Relaxed structures: InGaAsSb

Films of InGaAsSb with (11-20) faces were cut to different thicknesses. Each has the bulk's composition, and bare surfaces. Indices refer to the conventional cell of the ordered crystal (R3m). The in-plane lattice was held at the bulk's, and all atoms relaxed.

InGaAsSb (R3m), relaxed in LDA (GPAW):
{"group": "R3m", "cell": {"a": 4.262, "c": 21.068}, "sites": [["As", "3a", 0, 0, 0.1293], ["Ga", "3a", 0, 0, 0.4954], ["In", "3a", 0, 0, 0.006], ["Sb", "3a", 0, 0, 0.6193]]}

The (11-20) surface of InGaAsSb (R3m), 4.3 Å film, relaxed in LDA (GPAW):
8
Lattice="7.4414 -0.0068 0 -2.4351 6.9696 0 0 0 15.1342" pbc="T T F"
Sb 5.927 0.942 6.016
As 1.151 4.549 6.466
In -0.984 3.339 7.317
Ga 1.449 6.84 7.252
In -2.202 6.824 7.817
Ga 2.667 3.355 7.882
As 2.369 1.064 8.668
Sb 4.709 4.427 9.118

The (11-20) surface of InGaAsSb (R3m), 6.4 Å film, relaxed in LDA (GPAW):
12
Lattice="7.4414 -0.0068 0 -2.4351 6.9696 0 0 0 17.2685" pbc="T T F"
Sb 6.129 0.723 6.08
As 1.384 4.44 6.439
In -0.951 3.367 6.808
Ga 1.414 6.818 7.04
In 7.262 0.227 8.634
As 2.366 1.06 8.634
Ga 2.201 3.627 8.634
Sb 4.725 4.422 8.634
Ga 1.414 6.818 10.229
In -0.951 3.367 10.46
As 1.384 4.44 10.83
Sb 6.129 0.723 11.188

The (11-20) surface of InGaAsSb (R3m), 8.5 Å film, relaxed in LDA (GPAW):
16
Lattice="7.4414 -0.0068 0 -2.4351 6.9696 0 0 0 19.4027" pbc="T T F"
Sb 6.084 0.758 5.916
As 1.382 4.423 6.565
In -0.931 3.286 6.966
Ga 1.506 6.812 7.134
In -0.039 0.144 8.309
As 2.427 1.008 8.667
Ga 2.299 3.544 8.669
Sb 4.795 4.395 8.784
Sb 6.012 0.91 10.618
Ga 3.517 0.059 10.734
As 1.209 4.493 10.736
In -1.257 3.629 11.094
Ga 2.724 3.328 12.268
In -2.149 6.771 12.437
As 2.599 0.938 12.837
Sb 4.866 4.243 13.487
